Relaxed structures: PtCuAl

Films of PtCuAl with (11-20) faces were cut to different thicknesses. Each has the bulk's composition, and bare surfaces. The in-plane lattice was held at the bulk's, and all atoms relaxed.

The (11-20) surface of PtCuAl (P-3m1), 4.2 Å film, relaxed in r2SCAN:
12
Lattice="5.2187 0 0 0 7.3664 0 0 0 15.1213" pbc="T T F"
Al 1.61 1.174 6.428
Al 3.609 6.192 6.428
Cu 0 3.683 6.522
Pt 4.156 1.316 6.596
Cu 2.609 3.683 6.572
Pt 1.063 6.05 6.596
Cu 2.609 0 8.549
Pt 1.063 2.367 8.525
Pt 4.156 4.999 8.525
Cu 0 0 8.599
Al 3.609 2.509 8.693
Al 1.61 4.857 8.693

The (11-20) surface of PtCuAl (P-3m1), 4.2 Å film, relaxed in PBEsol:
12
Lattice="5.2012 0 0 0 7.3482 0 0 0 15.1213" pbc="T T F"
Al 1.579 1.178 6.4
Al 3.622 6.17 6.4
Cu 0 3.674 6.536
Pt 4.128 1.324 6.599
Cu 2.601 3.674 6.606
Pt 1.073 6.024 6.599
Cu 2.601 0 8.515
Pt 1.073 2.35 8.523
Pt 4.128 4.998 8.523
Cu 0 0 8.585
Al 3.622 2.496 8.721
Al 1.579 4.852 8.721

The (11-20) surface of PtCuAl (P-3m1), 6.4 Å film, relaxed in r2SCAN:
18
Lattice="5.2187 0 0 0 7.3664 0 0 0 17.2426" pbc="T T F"
Al 1.656 1.222 6.439
Al 3.562 6.144 6.439
Cu 0 3.683 6.502
Pt 4.207 1.252 6.587
Cu 2.609 3.683 6.588
Pt 1.012 6.115 6.587
Cu 0 0 8.621
Cu 2.609 0 8.621
Pt 1.067 2.411 8.621
Al 3.627 2.483 8.621
Al 1.592 4.883 8.621
Pt 4.152 4.955 8.621
Pt 4.207 1.252 10.656
Cu 0 3.683 10.741
Cu 2.609 3.683 10.654
Pt 1.012 6.115 10.656
Al 1.656 1.222 10.804
Al 3.562 6.144 10.804

The (11-20) surface of PtCuAl (P-3m1), 6.4 Å film, relaxed in PBEsol:
18
Lattice="5.2012 0 0 0 7.3482 0 0 0 17.2426" pbc="T T F"
Al 1.654 1.223 6.423
Al 3.547 6.126 6.423
Cu 0 3.674 6.529
Pt 4.204 1.245 6.591
Cu 2.601 3.674 6.605
Pt 0.997 6.103 6.591
Cu 0 0 8.621
Cu 2.601 0 8.621
Pt 1.079 2.382 8.621
Al 3.638 2.488 8.621
Al 1.563 4.861 8.621
Pt 4.122 4.967 8.621
Cu 2.601 3.674 10.638
Pt 4.204 1.245 10.652
Cu 0 3.674 10.713
Pt 0.997 6.103 10.652
Al 1.654 1.223 10.819
Al 3.547 6.126 10.819

The (11-20) surface of PtCuAl (P-3m1), 8.5 Å film, relaxed in r2SCAN:
24
Lattice="5.2187 0 0 0 7.3664 0 0 0 19.3639" pbc="T T F"
Al 1.446 1.314 6.513
Pt 4.01 1.264 6.499
Cu 2.609 3.683 6.496
Pt 1.208 6.102 6.499
Al 3.773 6.052 6.513
Cu 0 3.683 6.553
Cu 0 0 8.443
Cu 2.609 0 8.582
Al 3.537 2.486 8.558
Al 1.681 4.88 8.558
Pt 0.993 2.477 8.781
Pt 4.226 4.889 8.781
Pt 4.226 1.206 10.583
Pt 0.993 6.161 10.583
Al 1.681 1.197 10.806
Cu 2.609 3.683 10.782
Al 3.537 6.169 10.806
Cu 0 3.683 10.921
Cu 0 0 12.811
Cu 2.609 0 12.868
Pt 1.208 2.419 12.865
Al 3.773 2.369 12.851
Pt 4.01 4.948 12.865
Al 1.446 4.997 12.851

The (11-20) surface of PtCuAl (P-3m1), 8.5 Å film, relaxed in PBEsol:
24
Lattice="5.2012 0 0 0 7.3482 0 0 0 19.3639" pbc="T T F"
Al 1.419 1.314 6.513
Pt 3.983 1.269 6.505
Cu 2.601 3.674 6.501
Al 3.782 6.034 6.513
Pt 1.218 6.08 6.505
Cu 0 3.674 6.563
Cu 0 0 8.436
Cu 2.601 0 8.576
Al 3.518 2.485 8.565
Al 1.684 4.864 8.565
Pt 0.975 2.472 8.79
Pt 4.226 4.876 8.79
Pt 4.226 1.202 10.574
Pt 0.975 6.146 10.574
Al 1.684 1.19 10.799
Cu 2.601 3.674 10.788
Al 3.518 6.159 10.799
Cu 0 3.674 10.928
Cu 0 0 12.801
Cu 2.601 0 12.863
Pt 1.218 2.405 12.859
Al 3.782 2.36 12.851
Pt 3.983 4.943 12.859
Al 1.419 4.989 12.851
